Relaxed structures from a DFT study of Ge on S's site in CdS (P63mc)

They can include metastable forms and reference structures, such as a clean host or a free molecule. Learned potentials proposed many of the starting structures, and made any amorphous part.

A periodic cell (Cd24GeS23, charge -2), relaxed in r2SCAN+rVV10:
48
Lattice="8.2872 0 -6.7361 -4.1436 7.1769 -6.7361 4.1436 7.1769 6.7361" pbc="T T T"
Cd 4.176 4.878 -10.109
Cd 2.123 8.413 -10.083
Cd 6.169 8.419 -10.06
S 4.162 4.773 -7.564
S 1.986 8.343 -7.485
S 6.257 8.313 -7.47
Cd 4.127 9.554 -6.871
Cd 8.268 2.407 -6.67
Cd 6.257 5.92 -6.659
Cd -2.102 6.026 -6.749
Cd 2.071 5.95 -6.749
Cd -0.086 9.529 -6.664
S 4.159 9.562 -4.275
S 4.087 2.364 -4.233
Ge 8.291 2.386 -4.191
S -2.014 5.972 -4.231
S 2.157 5.955 -4.21
S 8.294 9.649 -4.205
S 6.237 6.03 -4.138
S 0.075 9.543 -4.142
S 6.163 13.115 -4.139
Cd 0.047 4.801 -3.454
Cd 4.223 4.723 -3.372
Cd 2.142 8.348 -3.393
Cd 6.23 8.421 -3.404
Cd 4.099 11.918 -3.391
Cd 8.349 4.72 -3.349
S 2.055 1.189 -0.928
S -0.015 4.797 -0.95
S 6.209 8.366 -0.854
S 10.338 8.353 -0.926
S 4.119 4.745 -0.826
S 8.292 4.837 -0.754
S 2.068 8.352 -0.847
S -0.029 11.977 -0.833
S 4.114 11.955 -0.842
Cd 2.022 5.933 -0.018
Cd 6.183 5.965 -0.006
Cd 8.317 9.538 -0.016
Cd 0.006 9.582 -0.007
Cd 4.136 9.558 -0.038
Cd 10.356 6.032 0.074
S 6.171 5.945 2.531
S 2.094 6.066 2.499
S 4.154 9.583 2.482
Cd 6.198 8.345 3.308
Cd 2.07 8.428 3.311
Cd 4.073 4.764 3.355

A periodic cell (Cd24GeS23, atomic moments summing to 1.1 μB), relaxed in r2SCAN+rVV10:
48
Lattice="8.2872 0 -6.7361 -4.1436 7.1769 -6.7361 4.1436 7.1769 6.7361" pbc="T T T"
Cd 4.149 4.802 -10.112
S 4.149 4.783 -7.577
S 6.216 8.351 -7.644
S 2.085 8.363 -7.504
Cd 4.183 9.584 -6.766
Cd 8.261 9.555 -6.771
Cd 2.077 5.951 -6.726
Cd 6.222 5.976 -6.738
Cd 0.01 9.576 -6.719
S 4.119 2.437 -4.23
Ge 8.3 2.435 -4.2
S -2.021 5.88 -4.231
S 2.065 5.988 -4.193
S 6.166 6.075 -4.209
S 0.051 9.584 -4.194
S 4.148 9.604 -4.223
S 8.283 9.594 -4.227
S 6.225 13.211 -4.175
Cd -1.991 8.278 -3.485
Cd 4.15 4.823 -3.365
Cd 2.118 8.376 -3.364
Cd 6.212 8.439 -3.358
Cd 4.148 11.984 -3.394
Cd 6.105 1.228 -3.276
Cd 0.042 4.732 -3.349
Cd 8.163 4.83 -3.27
S 2.171 1.128 -0.91
S 10.364 8.373 -0.882
S 4.164 11.94 -0.858
S -0.012 4.724 -0.817
S 4.117 4.782 -0.831
S 2.063 8.351 -0.827
S 6.218 8.37 -0.827
S -0.02 11.961 -0.824
S 8.279 4.834 -0.742
Cd 0.088 2.267 -0.096
Cd 2.03 5.956 0.014
Cd 6.168 5.984 0.019
Cd 10.37 6.017 0.028
Cd 4.137 9.558 -0.023
Cd 8.307 9.566 -0.032
Cd 2.086 13.11 -0.026
S 2.011 5.964 2.549
S 6.186 5.959 2.546
S 4.148 9.539 2.514
Cd 2.055 8.365 3.308
Cd 6.223 8.353 3.3
Cd 4.089 4.798 3.377

A periodic cell (Cd24GeS23, charge +2), relaxed in r2SCAN+rVV10:
48
Lattice="8.2872 0 -6.7361 -4.1436 7.1769 -6.7361 4.1436 7.1769 6.7361" pbc="T T T"
Cd 4.202 4.783 -10.064
Cd 1.749 8.153 -9.985
Cd 5.719 8.656 -9.943
S 2.183 8.336 -7.554
S 4.145 4.769 -7.536
S 6.154 8.329 -7.491
Cd 0.135 9.556 -6.835
Cd 2.078 5.934 -6.689
Cd 8.19 9.585 -6.715
Cd 6.193 13.085 -6.738
Cd 6.178 5.942 -6.624
Cd -2.109 5.996 -6.628
Cd 4.187 9.581 -6.547
S 4.178 2.446 -4.23
S 2.051 5.979 -4.157
S -0.175 9.641 -4.229
S 8.2 9.57 -4.185
S 6.233 13.09 -4.201
S 6.418 5.817 -4.111
S -2.182 6.249 -4.115
S 4.112 9.501 -4.055
Cd -0.13 4.934 -3.411
Cd 4.201 4.85 -3.384
Cd 10.212 8.292 -3.449
Cd 6.215 8.238 -3.31
Cd 1.996 8.348 -3.328
Cd 4.173 11.901 -3.267
Cd 0.16 12.051 -3.297
Cd 8.283 4.222 -3.25
S 2.147 1.169 -0.875
S 4.159 4.791 -0.851
S 10.269 8.274 -0.895
Cd -0.046 2.346 -0.842
S 8.261 4.717 -0.791
S -0.026 4.832 -0.838
S 6.156 8.367 -0.777
S 2.016 8.478 -0.809
S 0.007 11.969 -0.802
S 4.107 11.989 -0.737
Cd 2.104 6.087 -0.16
Cd 6.219 5.974 -0.002
Cd 8.248 9.555 -0.041
Cd 4.123 9.597 0.076
Ge 1.874 3.459 1.531
S 2.069 5.785 2.463
S 6.324 6.001 2.534
S 4.049 9.593 2.658
Cd 6.231 8.407 3.279

A periodic cell (Cd24GeS23, charge +2, atomic moments summing to 1 μB), relaxed in r2SCAN+rVV10:
48
Lattice="8.2872 0 -6.7361 -4.1436 7.1769 -6.7361 4.1436 7.1769 6.7361" pbc="T T T"
Cd 1.794 8.227 -9.991
S 4.121 4.751 -7.595
S 2.135 8.367 -7.567
S 6.214 8.38 -7.562
Cd 6.172 5.967 -6.799
Cd 6.247 13.119 -6.767
Cd 2.076 5.957 -6.746
Cd 0.054 9.543 -6.702
Cd 4.174 9.559 -6.703
Ge 9.053 3.132 -4.374
S -2.16 6.017 -4.263
S 6.011 6.123 -4.273
S 4.172 2.44 -4.247
S 2.047 5.962 -4.224
S 0.195 9.493 -4.191
S 4.137 9.629 -4.185
S 8.262 9.552 -4.216
S 6.215 13.167 -4.239
Cd -0.064 4.812 -3.523
Cd 2.096 1.258 -3.368
Cd 4.1 12.004 -3.385
Cd 8.253 11.963 -3.369
Cd 4.072 4.79 -3.325
Cd -1.819 8.293 -3.307
Cd 2.215 8.286 -3.271
Cd 6.173 8.47 -3.321
Cd 10.355 8.671 -3.273
Cd 0.031 11.852 -3.327
Cd 7.791 5.122 -2.976
S -0.083 4.816 -0.98
S 4.139 11.978 -0.853
S 2.13 1.205 -0.843
S 4.138 4.747 -0.807
S 10.389 8.343 -0.809
S 6.218 8.354 -0.814
S -0.008 11.92 -0.824
S 2.092 8.299 -0.74
S 8.209 4.83 -0.604
Cd 0.044 2.437 -0.208
Cd 2.014 5.887 -0.079
Cd 4.149 9.59 -0.061
Cd 2.056 13.159 -0.061
Cd 0.02 9.533 -0.016
Cd 8.282 9.555 -0.039
Cd 6.085 6.029 0.136
S 1.816 5.221 2.444
S 4.157 9.546 2.486
S 6.131 6.031 2.631

A periodic cell (Cd24GeS23, charge +4), relaxed in r2SCAN+rVV10:
48
Lattice="8.2872 0 -6.7361 -4.1436 7.1769 -6.7361 4.1436 7.1769 6.7361" pbc="T T T"
Cd 1.658 8.056 -10.002
S 2.325 8.187 -7.623
S 4.125 4.689 -7.494
S 6.261 8.293 -7.512
Cd 0.276 9.231 -6.89
Cd 4.249 9.598 -6.787
Cd 6.101 13.098 -6.698
Cd 2.098 5.843 -6.589
Cd 6.102 5.918 -6.614
Cd 8.203 9.636 -6.636
S 4.139 9.61 -4.283
S -0.086 9.692 -4.308
S 4.153 2.433 -4.186
S -2.159 5.926 -4.203
S 6.228 13.037 -4.206
S 2.004 6.018 -4.06
S 6.039 5.961 -4.089
S 8.186 9.51 -4.143
Cd 10.279 8.39 -3.453
Cd -0.079 4.787 -3.367
Cd 2.139 8.449 -3.438
Cd 6.087 8.383 -3.291
Cd 4.165 11.895 -3.267
Cd 8.262 11.887 -3.258
Cd 4.005 4.742 -3.2
Cd 8.235 5.38 -3.191
Cd -1.601 8.058 -3.165
Cd 0.094 12.066 -3.193
S 10.221 8.255 -0.906
S 2.037 8.695 -0.921
S 2.13 1.167 -0.799
Cd -0.097 2.299 -0.821
S -0.054 4.806 -0.763
S 8.149 4.784 -0.821
S 6.108 8.277 -0.767
S -0.089 11.991 -0.752
S 4.142 11.989 -0.754
S 3.871 4.636 -0.54
Cd 1.871 6.377 -0.292
Cd 8.193 9.482 -0.009
Cd 2.03 13.101 0.005
Cd 6.077 5.925 0.114
Cd 4.181 9.627 0.108
Ge 2.217 3.694 1.077
S 2.101 5.883 2.37
S 6.261 5.947 2.607
S 4.139 9.532 2.669
Cd 6.266 8.335 3.346

A periodic cell (Cd24GeS23, charge -1, atomic moments summing to 0.6 μB), relaxed in r2SCAN+rVV10:
48
Lattice="8.2872 0 -6.7361 -4.1436 7.1769 -6.7361 4.1436 7.1769 6.7361" pbc="T T T"
Cd 6.107 8.209 -10.116
Cd 2.209 8.371 -9.909
S 4.159 4.763 -7.587
S 6.228 8.348 -7.551
S 2.051 8.359 -7.395
Cd 4.173 9.598 -6.765
Cd 4.224 2.371 -6.739
Cd 2.092 5.929 -6.722
Cd 6.224 5.959 -6.714
Cd -0.056 9.553 -6.671
Ge 8.306 2.459 -4.253
S -2.041 5.857 -4.275
S 4.247 2.358 -4.209
S 2.124 5.967 -4.194
S 6.14 6.081 -4.19
S 4.133 9.601 -4.208
S 8.304 9.566 -4.221
S 6.211 13.173 -4.168
S -0.062 9.523 -4.146
Cd 4.174 4.731 -3.358
Cd 0.052 4.757 -3.436
Cd 8.184 4.833 -3.371
Cd 2.066 8.379 -3.413
Cd 6.208 8.446 -3.354
Cd 4.134 11.983 -3.391
Cd 8.283 11.953 -3.397
S 2.139 1.154 -0.964
S -0.009 4.834 -0.93
S 2.083 8.375 -0.863
S 10.43 8.396 -0.877
S 4.156 11.951 -0.851
S 4.12 4.76 -0.817
S 8.303 4.835 -0.796
S 6.256 8.368 -0.818
S -0.029 11.961 -0.842
Cd 2.063 13.157 -0.066
Cd 0.141 2.428 -0.043
Cd 2.036 5.981 -0.013
Cd 6.195 5.955 -0.004
Cd 10.369 6.042 0.03
Cd 0.003 9.562 -0.028
Cd 4.16 9.556 -0.042
S 6.171 5.938 2.529
S 2.042 6.014 2.519
S 4.196 9.541 2.489
Cd 2.11 8.389 3.338
Cd 6.296 8.352 3.254
Cd 4.066 4.759 3.353

A periodic cell (Cd24GeS23, charge +1, atomic moments summing to 0.5 μB), relaxed in r2SCAN+rVV10:
48
Lattice="8.2872 0 -6.7361 -4.1436 7.1769 -6.7361 4.1436 7.1769 6.7361" pbc="T T T"
Cd 2.619 8.404 -10.049
Cd 5.564 7.905 -9.798
S 4.129 4.759 -7.588
S 2.01 8.471 -7.508
S 6.146 8.293 -7.411
Cd 2.101 6.048 -6.81
Cd 8.228 9.571 -6.822
Cd 4.164 2.395 -6.679
Cd 4.107 9.594 -6.683
Cd 6.246 13.19 -6.699
Cd 6.178 5.886 -6.633
Ge 8.999 2.839 -4.51
S -2.097 5.821 -4.264
S 2.184 5.924 -4.261
S 8.322 9.526 -4.281
S -1.083 9.699 -4.273
S 4.48 2.235 -4.169
S 4.217 9.669 -4.158
S 6.246 13.214 -4.168
S 6.144 5.99 -4.115
Cd 0.059 4.847 -3.447
Cd 8.234 11.857 -3.395
Cd 4.17 4.581 -3.338
Cd 8.34 5.141 -3.287
Cd 6.283 8.408 -3.344
Cd 4.154 12.07 -3.319
Cd 2.557 8.114 -3.226
S 2.073 1.102 -0.999
S -0.022 4.901 -0.927
S -0.045 11.944 -0.897
S 4.094 4.77 -0.814
S 8.316 4.804 -0.804
S 2.082 8.435 -0.834
S 6.244 8.365 -0.806
S 10.367 8.395 -0.85
S 4.161 11.994 -0.801
Cd 0.052 2.446 -0.379
Cd 2.025 13.117 -0.055
Cd 3.99 2.378 0.024
Cd 2.047 6.021 -0.013
Cd 6.193 5.95 -0.032
Cd 4.188 9.604 0.012
S 6.153 5.851 2.5
S 2.096 6.244 2.493
S 4.347 9.607 2.538
Cd 6.421 8.276 3.209
Cd 3.99 4.8 3.317
Cd 2.198 8.591 3.358

A periodic cell (Cd24GeS23, charge +1, atomic moments summing to 1.6 μB), relaxed in r2SCAN+rVV10:
48
Lattice="8.2872 0 -6.7361 -4.1436 7.1769 -6.7361 4.1436 7.1769 6.7361" pbc="T T T"
Cd 4.15 4.783 -10.095
Cd 1.912 8.28 -10.038
S 4.132 4.774 -7.569
S 2.059 8.35 -7.539
S 6.219 8.36 -7.542
Cd 4.137 9.557 -6.752
Cd 2.062 5.944 -6.726
Cd 6.191 5.954 -6.735
Cd 6.217 13.146 -6.739
S 4.131 2.413 -4.219
Ge 8.296 2.389 -4.22
S -2.069 5.961 -4.218
S 2.077 5.988 -4.198
S 6.197 6.003 -4.207
S 0.039 9.596 -4.205
S 4.147 9.578 -4.223
S 8.282 9.578 -4.202
S 6.217 13.134 -4.209
Cd 0.017 4.775 -3.403
Cd 4.14 4.796 -3.357
Cd 2.105 8.373 -3.367
Cd 6.208 8.402 -3.368
Cd 4.134 11.947 -3.368
Cd 8.3 4.995 -3.304
Cd -1.883 8.281 -3.302
Cd 0.019 11.978 -3.345
S 2.098 1.172 -0.852
S -0.012 4.803 -0.856
S 10.323 8.349 -0.861
S 4.134 4.776 -0.833
S 8.275 4.783 -0.811
S 2.061 8.371 -0.838
S 6.207 8.359 -0.839
S 4.142 11.942 -0.839
S -0.008 11.956 -0.824
Cd -0.007 2.377 -0.238
Cd 4.138 2.4 0.002
Cd 2.069 5.98 -0.03
Cd 6.188 5.978 0.004
Cd 0.008 9.572 0.007
Cd 4.139 9.551 -0.015
Cd 8.267 9.562 -0.018
Cd 2.076 13.132 -0.023
S 2.11 5.994 2.51
S 6.223 5.978 2.534
S 4.151 9.564 2.526
Cd 2.067 8.392 3.329
Cd 6.216 8.365 3.34

A periodic cell (Cd24GeS23, charge +3, atomic moments summing to 0.5 μB), relaxed in r2SCAN+rVV10:
48
Lattice="8.2872 0 -6.7361 -4.1436 7.1769 -6.7361 4.1436 7.1769 6.7361" pbc="T T T"
Cd 4.149 4.737 -10.017
Cd 1.631 8.108 -9.949
S 4.118 4.763 -7.517
S 2.075 8.306 -7.533
S 6.183 8.347 -7.477
Cd 2.049 5.91 -6.666
Cd 6.167 5.931 -6.706
Cd 4.106 9.547 -6.741
Cd 8.231 9.575 -6.666
Cd 6.209 13.11 -6.692
S 4.147 2.448 -4.236
S -2.113 5.943 -4.203
S 6.208 5.982 -4.194
S 8.203 9.544 -4.161
S 4.08 9.566 -4.228
S -0.146 9.712 -4.232
S 6.253 13.097 -4.186
S 2.021 5.992 -4.143
Cd -0.033 4.753 -3.39
Cd 4.131 4.82 -3.362
Cd 10.252 8.377 -3.405
Cd 2.1 8.362 -3.341
Cd 6.118 8.375 -3.336
Cd 4.184 11.899 -3.314
Cd 8.239 5.052 -3.184
Cd 0.191 12.098 -3.205
Cd -1.77 8.111 -3.136
S 10.254 8.279 -0.87
S 2.11 1.142 -0.833
S -0.025 4.794 -0.81
S 4.172 4.794 -0.842
S 8.275 4.756 -0.764
S 6.153 8.356 -0.818
S 2.007 8.451 -0.836
S -0.013 11.949 -0.756
S 4.142 11.925 -0.797
Cd -0.059 2.317 -0.682
Cd 2.1 6.049 -0.217
Cd 4.186 2.402 -0.113
Cd 6.208 5.996 0.023
Cd 8.218 9.547 -0.04
Cd 2.088 13.105 0.004
Cd 4.119 9.553 0.051
Ge 1.781 3.475 1.781
S 2.143 5.835 2.431
S 6.321 5.993 2.54
S 4.099 9.5 2.61
Cd 6.25 8.377 3.328

A periodic cell (Cd24GeS23, charge +4), relaxed in r2SCAN+rVV10:
48
Lattice="8.2872 0 -6.7361 -4.1436 7.1769 -6.7361 4.1436 7.1769 6.7361" pbc="T T T"
Ge 4.316 7.106 -12.555
Cd 4.214 4.728 -9.987
Cd 1.569 8.15 -9.919
S 4.246 4.806 -7.527
S 1.948 8.351 -7.515
S 6.267 8.472 -7.536
Cd 4.135 2.418 -6.753
Cd 4.083 9.444 -6.791
Cd 2.221 5.995 -6.66
Cd 6.226 6.075 -6.688
Cd 8.303 9.689 -6.621
S -2.132 6.047 -4.413
S 4.192 9.571 -4.29
S 6.371 13.207 -4.297
S 4.117 2.499 -4.217
S 6.138 6.034 -4.195
S 2.127 6.128 -4.168
S 8.238 9.586 -4.127
S 0.07 9.732 -4.092
Cd 0.094 4.897 -3.528
Cd 4.27 11.897 -3.467
Cd 2.108 1.225 -3.407
Cd 10.279 8.348 -3.414
Cd 4.119 4.844 -3.263
Cd 8.262 5.313 -3.268
Cd 6.158 8.401 -3.278
Cd 2.161 8.506 -3.291
Cd -1.526 8.134 -3.163
Cd -0.067 2.572 -1.003
S -0.02 5.003 -0.972
S 8.059 4.646 -0.898
S 4.508 11.766 -0.935
S 4.075 4.788 -0.764
S 6.257 8.305 -0.761
S 10.335 8.307 -0.82
S 2.048 8.502 -0.765
S 2.036 1.149 -0.748
S 0.04 12.253 -0.577
Cd 2.555 13.011 -0.343
Cd 9.972 5.887 -0.08
Cd 2.068 6.083 -0.032
Cd 4.094 2.458 0.129
Cd 6.108 5.958 0.126
Cd 4.199 9.452 0.106
S 2.132 5.963 2.521
S 6.314 5.99 2.66
S 4.115 9.609 2.684
Cd 4.196 4.928 3.527

A periodic cell (Cd24GeS23, charge +4), relaxed in r2SCAN+rVV10:
48
Lattice="8.2872 0 -6.7361 -4.1436 7.1769 -6.7361 4.1436 7.1769 6.7361" pbc="T T T"
Ge 4.124 7.189 -8.866
S 4.122 5.044 -7.688
S 2.157 8.37 -7.616
S 6.105 8.353 -7.628
Cd 4.143 9.801 -6.72
Cd 6.331 5.936 -6.634
Cd 1.901 5.957 -6.613
S 4 2.608 -4.35
S 8.265 9.363 -4.267
S 4.204 9.683 -4.256
S -2.159 6.028 -4.188
S 6.164 5.998 -4.178
S 2.044 6.089 -4.156
S 0.203 9.742 -4.244
S 6.285 13.212 -4.109
Cd 8.296 11.677 -3.548
Cd 2.018 1.28 -3.433
Cd -0.018 4.864 -3.417
Cd 6.124 8.391 -3.351
Cd 2.226 8.468 -3.364
Cd 5.495 1.064 -3.275
Cd 4.084 4.897 -3.295
Cd -1.361 8.197 -3.289
Cd 4.143 12.007 -3.341
Cd 8.319 5.381 -3.185
S 2.185 1.195 -0.861
S 0.048 4.872 -0.865
S 2.044 8.397 -0.864
S 4.203 4.844 -0.817
S 8.286 4.962 -0.77
S 10.334 8.439 -0.845
S 6.155 8.472 -0.849
S -0.064 11.979 -0.759
S 4.08 11.979 -0.825
Cd 0.064 2.427 -0.642
Cd 8.242 9.596 -0.127
Cd 4.137 2.506 0.001
Cd 2.136 6.028 -0.037
Cd 0.022 9.587 -0.033
Cd 4.073 9.602 0.029
Cd 2.022 13.168 -0.022
Cd 6.182 6.115 0.07
Cd 10.386 6.083 0.08
S 2.153 5.941 2.487
S 6.263 6.071 2.576
S 4.091 9.651 2.567
Cd 2.115 8.318 3.324
Cd 4.223 4.906 3.474

A periodic cell (Cd24GeS23, charge +3, atomic moments summing to 0.5 μB), relaxed in r2SCAN+rVV10:
48
Lattice="8.2872 0 -6.7361 -4.1436 7.1769 -6.7361 4.1436 7.1769 6.7361" pbc="T T T"
Cd 4.065 4.801 -9.994
Cd 1.596 8.153 -9.875
S 4.083 4.823 -7.493
S 6.122 8.348 -7.537
S 1.972 8.377 -7.465
Cd 6.14 5.974 -6.668
Cd 4.063 9.558 -6.732
Cd 8.122 9.639 -6.701
Cd 6.168 13.153 -6.691
Cd 2.024 5.988 -6.606
S 4.132 2.465 -4.249
S -2.145 5.927 -4.17
S 6.099 6.098 -4.167
S 4.085 9.618 -4.222
S 8.108 9.637 -4.192
S -0.057 9.661 -4.178
S 6.183 13.163 -4.18
S 1.999 6.035 -4.059
Cd -0.04 4.749 -3.491
Cd 10.077 8.325 -3.514
Cd 4.097 4.814 -3.354
Cd 2.05 8.482 -3.367
Cd 6.079 8.461 -3.257
Cd 4.126 11.938 -3.285
Cd 8.042 4.968 -3.188
Cd -1.685 8.126 -3.19
Cd -0.144 2.219 -1.047
S 10.122 8.277 -0.966
S 2.068 1.145 -0.872
S 4.168 4.779 -0.843
S 8.254 4.767 -0.776
S 1.966 8.577 -0.827
S -0.072 12.007 -0.803
S 4.127 11.976 -0.75
S 6.101 8.375 -0.745
S 0.034 4.735 -0.567
Cd 2.224 6.205 -0.313
Cd 4.034 2.436 0.036
Cd 8.177 9.601 -0.045
Cd 2.024 13.122 0.005
Cd 6.197 5.989 0.05
Cd 4.086 9.61 0.1
Ge 1.117 3.802 1.47
S 2.038 5.884 2.336
S 6.22 5.956 2.563
S 4.039 9.473 2.706
Cd 6.274 8.339 3.288
Cd 4.152 4.864 3.442

A periodic cell (Cd24GeS23, charge +3, atomic moments summing to 0.5 μB), relaxed in r2SCAN+rVV10:
48
Lattice="8.2872 0 -6.7361 -4.1436 7.1769 -6.7361 4.1436 7.1769 6.7361" pbc="T T T"
Ge 4.281 7.535 -11.602
Cd 1.581 8.241 -9.778
S 6.19 8.402 -7.456
S 4.129 4.811 -7.446
S 2.038 8.412 -7.403
Cd 4.081 2.407 -6.701
Cd 4.13 9.617 -6.726
Cd 8.288 9.596 -6.688
Cd 2.091 6.014 -6.601
Cd 6.171 6.012 -6.649
S -2.189 6.021 -4.252
S 4.119 2.499 -4.173
S 8.243 9.524 -4.167
S 4.155 9.674 -4.207
S 6.47 13.302 -4.187
S 6.156 6.031 -4.137
S 2.086 6.099 -4.099
S -0.006 9.635 -4.13
Cd 2.036 1.289 -3.379
Cd 0.09 4.878 -3.295
Cd 6.136 8.43 -3.294
Cd 2.112 8.496 -3.298
Cd 0.065 12.021 -3.317
Cd 4.142 11.985 -3.323
Cd 4.118 4.853 -3.239
Cd 8.297 5.353 -3.166
Cd 8.346 11.77 -3.162
Cd -1.881 8.392 -3.147
S 2.112 1.214 -0.801
S 8.237 4.829 -0.758
S -0.034 4.882 -0.771
S 2.063 8.44 -0.782
S 6.172 8.406 -0.776
S 10.276 8.381 -0.82
S -0.011 11.968 -0.798
S 4.241 11.99 -0.82
S 4.131 4.826 -0.741
Cd -0.033 2.431 -0.549
Cd 2.123 13.108 -0.161
Cd 10.345 5.971 -0.055
Cd 2.079 6.058 0.004
Cd 4.108 2.478 0.099
Cd 6.164 6.046 0.084
Cd 4.124 9.607 0.06
S 2.138 5.998 2.542
S 6.279 6.066 2.609
S 4.099 9.687 2.614
Cd 2.06 8.396 3.348

A periodic cell (Cd24GeS23, charge -1, atomic moments summing to 0.6 μB), relaxed in r2SCAN+rVV10:
48
Lattice="8.2872 0 -6.7361 -4.1436 7.1769 -6.7361 4.1436 7.1769 6.7361" pbc="T T T"
Cd 4.185 4.868 -10.105
S 4.156 4.792 -7.567
S 6.259 8.315 -7.572
S 2.055 8.355 -7.647
Cd 2.065 5.989 -6.772
Cd 0.003 9.538 -6.757
Cd 4.153 9.523 -6.843
Cd 8.172 2.202 -6.705
Cd 6.267 5.937 -6.717
Cd 6.221 13.148 -6.693
S 4.014 2.437 -4.254
S 4.173 9.576 -4.273
S -1.993 5.962 -4.21
S 2.09 5.984 -4.227
S 6.234 6.036 -4.187
S 0.158 9.585 -4.229
S 8.292 9.648 -4.22
S 6.212 13.178 -4.169
Ge 8.373 2.422 -4.148
Cd 6.143 1.306 -3.519
Cd 0.047 4.767 -3.355
Cd 4.185 4.812 -3.399
Cd -1.951 8.415 -3.436
Cd 2.167 8.357 -3.364
Cd 6.235 8.425 -3.406
Cd 4.143 11.946 -3.414
Cd 8.269 4.787 -3.237
S 2.07 1.166 -0.857
S 4.117 4.762 -0.857
S 10.246 8.303 -0.938
S 6.173 8.36 -0.867
S 4.144 11.938 -0.867
S -0.009 4.667 -0.833
S 2.058 8.325 -0.83
S -0.007 11.962 -0.84
S 8.26 4.809 -0.705
Cd 2.022 5.911 0.002
Cd 6.153 5.982 0.013
Cd -0.011 9.563 -0.019
Cd 4.116 9.556 -0.018
Cd 8.243 9.563 -0.045
Cd 2.083 13.141 -0.002
S 2.056 5.994 2.526
S 6.197 5.973 2.542
S 4.14 9.568 2.507
Cd 2.05 8.388 3.278
Cd 4.109 4.779 3.351
Cd 6.174 8.345 3.369

A periodic cell (Cd24GeS23, charge +2), relaxed in r2SCAN+rVV10:
48
Lattice="8.2872 0 -6.7361 -4.1436 7.1769 -6.7361 4.1436 7.1769 6.7361" pbc="T T T"
Cd 4.077 4.833 -10.006
Cd 1.688 8.252 -9.906
S 4.07 4.859 -7.495
S 1.931 8.432 -7.461
S 6.078 8.362 -7.48
Cd 4.02 9.627 -6.691
Cd 8.112 9.636 -6.689
Cd 1.997 6.032 -6.63
Cd 6.138 5.98 -6.598
S 4.109 2.482 -4.244
S -2.127 5.979 -4.15
S -0.046 9.643 -4.159
S 4.11 9.613 -4.18
S 8.129 9.651 -4.174
S 6.198 13.215 -4.199
S 1.979 6.038 -4.089
S 6.233 6.027 -4.104
Cd 10.048 8.25 -3.467
Cd 4.12 4.876 -3.421
Cd 2.061 8.464 -3.352
Cd 7.97 4.288 -3.35
Cd -0.048 4.782 -3.332
Cd 6.12 8.399 -3.267
Cd 4.156 11.964 -3.292
Cd -1.777 8.211 -3.151
Cd -0.154 2.26 -0.973
S 2.037 1.115 -0.911
S 4.18 4.806 -0.904
S 8.23 4.768 -0.888
S 10.12 8.296 -0.92
S 1.958 8.579 -0.819
S -0.076 12.003 -0.816
S 4.112 11.985 -0.757
S 6.08 8.404 -0.74
S 0.005 4.779 -0.614
Cd 2.246 6.208 -0.25
Cd 3.938 2.489 0.034
Cd 10.269 5.945 0.003
Cd 6.221 5.992 -0.011
Cd 8.16 9.631 -0.043
Cd 2.011 13.119 0.031
Cd 4.063 9.629 0.137
Ge 1.346 3.738 1.448
S 2.1 5.896 2.326
S 6.258 5.965 2.519
S 3.992 9.509 2.728
Cd 6.226 8.354 3.251
Cd 4.185 4.881 3.413

A periodic cell (Cd24GeS23, charge +4), relaxed in r2SCAN+rVV10:
48
Lattice="8.2872 0 -6.7361 -4.1436 7.1769 -6.7361 4.1436 7.1769 6.7361" pbc="T T T"
Cd 4.066 4.746 -9.973
Cd 1.579 8.108 -9.995
S 2.237 8.248 -7.618
S 4.108 4.734 -7.474
S 6.224 8.285 -7.517
Cd 0.211 9.29 -6.798
Cd 4.21 9.586 -6.792
Cd 2.073 5.905 -6.587
Cd 6.121 5.917 -6.597
Cd 8.118 9.702 -6.647
S 4.08 9.634 -4.288
S -0.14 9.693 -4.277
S 4.069 2.46 -4.201
S -2.18 5.904 -4.184
S 8.086 9.563 -4.154
S 6.179 13.086 -4.182
S 6.009 5.976 -4.08
S 1.971 6.074 -4.05
Cd 10.172 8.419 -3.512
Cd -0.073 4.796 -3.368
Cd 2.039 8.529 -3.448
Cd 6.007 8.401 -3.286
Cd 4.113 11.918 -3.27
Cd 3.961 4.77 -3.213
Cd 8.198 5.405 -3.157
Cd -1.654 8.065 -3.183
S 10.103 8.252 -0.956
Cd -0.194 2.237 -0.929
S 1.985 8.804 -0.92
S 2.075 1.206 -0.787
S 8.109 4.79 -0.796
S 6.039 8.29 -0.761
S -0.133 12.054 -0.772
S 0.002 4.775 -0.714
S 4.12 12.031 -0.75
S 3.8 4.68 -0.573
Cd 1.897 6.492 -0.325
Cd 8.117 9.518 -0.02
Cd 1.997 13.126 0.017
Cd 6.036 5.938 0.128
Cd 10.2 5.945 0.065
Cd 4.147 9.676 0.127
Ge 2 3.789 0.925
S 2.022 5.922 2.333
S 6.185 5.943 2.619
S 4.079 9.533 2.695
Cd 6.218 8.324 3.357
Cd 4.121 4.883 3.505
